Relaxed structures: TaTi2C2Si

Shear strain was applied to TaTi2C2Si between [1-100] and [11-20]. The strain is the decrease of the right angle between them, in hundredths of a radian. Only the atoms relaxed in the strained cells.

TaTi2C2Si (P3m1), +1.5% shear strain between [1-100] and [11-20], relaxed in r2SCAN (VASP):
12
Lattice="2.6971 1.5706 0 -2.6738 1.5303 0 0 0 17.7278" pbc="T T T"
C -0.884 1.542 1.24
Ta 0.907 1.561 2.459
Si 0 0.015 4.454
Ti 0.906 1.563 6.404
C -0.884 1.549 7.542
Ta 0 0.001 8.862
C 0.907 1.553 10.187
Ti -0.883 1.539 11.314
Si 0.024 3.088 13.317
Ti -0.883 1.541 15.314
C 0.907 1.556 16.426
Ti 0.023 3.1 17.711

TaTi2C2Si (P3m1), +1.5% shear strain between [1-100] and [11-20], relaxed in PBEsol (Quantum ESPRESSO):
12
Lattice="2.6732 1.5567 0 -2.6502 1.5168 0 0 0 17.654" pbc="T T T"
C -0.876 1.53 1.218
Ta 0.899 1.55 2.432
Si 0 0.017 4.44
Ti 0.898 1.551 6.391
C -0.876 1.536 7.513
Ta 0 0.001 8.83
C 0.899 1.539 10.149
Ti -0.875 1.523 11.263
Si 0.023 3.058 13.264
Ti -0.876 1.524 15.259
C 0.899 1.54 16.359
Ti 0.023 3.072 17.632

TaTi2C2Si (P3m1), +3% shear strain between [1-100] and [11-20], relaxed in r2SCAN (VASP):
12
Lattice="2.7087 1.5907 0 -2.6622 1.5102 0 0 0 17.7278" pbc="T T T"
C -0.873 1.534 1.239
Ta 0.918 1.572 2.457
Si -0.001 0.029 4.453
Ti 0.917 1.575 6.404
C -0.872 1.547 7.542
Ta 0 0.001 8.863
C 0.919 1.557 10.188
Ti -0.87 1.527 11.316
Si 0.048 3.074 13.318
Ti -0.871 1.53 15.314
C 0.919 1.56 16.425
Ti 0.047 3.099 17.711

TaTi2C2Si (P3m1), +3% shear strain between [1-100] and [11-20], relaxed in PBEsol (Quantum ESPRESSO):
12
Lattice="2.6847 1.5767 0 -2.6386 1.4968 0 0 0 17.654" pbc="T T T"
C -0.865 1.523 1.217
Ta 0.91 1.564 2.431
Si -0.001 0.034 4.439
Ti 0.909 1.565 6.39
C -0.864 1.535 7.513
Ta 0 0.001 8.83
C 0.911 1.541 10.15
Ti -0.863 1.509 11.265
Si 0.047 3.042 13.265
Ti -0.864 1.511 15.259
C 0.91 1.544 16.359
Ti 0.046 3.071 17.633

TaTi2C2Si (P3m1), +4.5% shear strain between [1-100] and [11-20], relaxed in r2SCAN (VASP):
12
Lattice="2.7203 1.6109 0 -2.6506 1.49 0 0 0 17.7278" pbc="T T T"
C -0.863 1.525 1.238
Ta 0.928 1.583 2.456
Si -0.003 0.043 4.452
Ti 0.926 1.586 6.404
C -0.86 1.545 7.542
Ta 0.001 0.002 8.863
C 0.931 1.56 10.189
Ti -0.857 1.516 11.319
Si 0.073 3.061 13.318
Ti -0.858 1.52 15.313
C 0.93 1.566 16.424
Ti 0.07 3.097 17.711

TaTi2C2Si (P3m1), +4.5% shear strain between [1-100] and [11-20], relaxed in PBEsol (Quantum ESPRESSO):
12
Lattice="2.6963 1.5966 0 -2.6271 1.4768 0 0 0 17.654" pbc="T T T"
C -0.854 1.516 1.217
Ta 0.921 1.577 2.43
Si -0.003 0.051 4.438
Ti 0.919 1.58 6.389
C -0.853 1.534 7.513
Ta 0.001 0.002 8.831
C 0.923 1.543 10.151
Ti -0.85 1.495 11.268
Si 0.071 3.026 13.265
Ti -0.851 1.499 15.259
C 0.922 1.548 16.358
Ti 0.069 3.07 17.633
